Relaxed structures: ScAlN2

Biaxial strain was applied to ScAlN2 in the (100) plane. Positive strain is tensile. Indices refer to the conventional cell of the ordered crystal (Pna21). On the hexagonal axes of the simpler crystal in which Al and Sc aren't told apart, (100) is of the type {10-10}. The atoms and the rest of the lattice relaxed, so that the only stress is the imposed one.

ScAlN2 (Pna21), -0.75% biaxial strain in the (100) plane, relaxed in PBEsol (doubtful):
{"group": "Pna2_1", "cell": {"a": 5.857, "b": 6.798, "c": 4.753}, "sites": [["Al", "4a", 0.076, 0.127, 0.9899], ["N", "4a", 0.0624, 0.1108, 0.3899], ["N", "4a", 0.0994, 0.6387, 0.4224], ["Sc", "4a", 0.0939, 0.6245, 0.9678]]}

ScAlN2 (Pna21), -1.5% biaxial strain in the (100) plane, relaxed in PBEsol (doubtful):
{"group": "Pna2_1", "cell": {"a": 5.91, "b": 6.747, "c": 4.717}, "sites": [["Al", "4a", 0.0762, 0.1272, 0.9884], ["N", "4a", 0.0632, 0.1114, 0.3918], ["N", "4a", 0.1012, 0.6382, 0.4243], ["Sc", "4a", 0.0956, 0.6243, 0.9655]]}

ScAlN2 (Pna21), -2.25% biaxial strain in the (100) plane, relaxed in PBEsol (doubtful):
{"group": "Pna2_1", "cell": {"a": 5.963, "b": 6.695, "c": 4.681}, "sites": [["Al", "4a", 0.0764, 0.1275, 0.9868], ["N", "4a", 0.064, 0.1121, 0.3938], ["N", "4a", 0.1029, 0.6376, 0.4262], ["Sc", "4a", 0.0973, 0.624, 0.9632]]}

ScAlN2 (Pna21), -2.25% biaxial strain in the (100) plane, relaxed in r2SCAN:
{"group": "Pna2_1", "cell": {"a": 5.901, "b": 6.605, "c": 4.874}, "sites": [["Al", "4a", 0.0758, 0.1268, 0.9962], ["N", "4a", 0.0625, 0.111, 0.3811], ["N", "4a", 0.1049, 0.6397, 0.4174], ["Sc", "4a", 0.0979, 0.6233, 0.9753]]}

ScAlN2 (Pna21), -2.25% biaxial strain in the (100) plane, other dimensions held, relaxed in PBEsol (doubtful):
{"group": "Pna2_1", "cell": {"a": 5.804, "b": 6.695, "c": 4.681}, "sites": [["Al", "4a", 0.0763, 0.1276, 0.9879], ["N", "4a", 0.0621, 0.1112, 0.3919], ["N", "4a", 0.1003, 0.6386, 0.4243], ["Sc", "4a", 0.0946, 0.624, 0.9659]]}
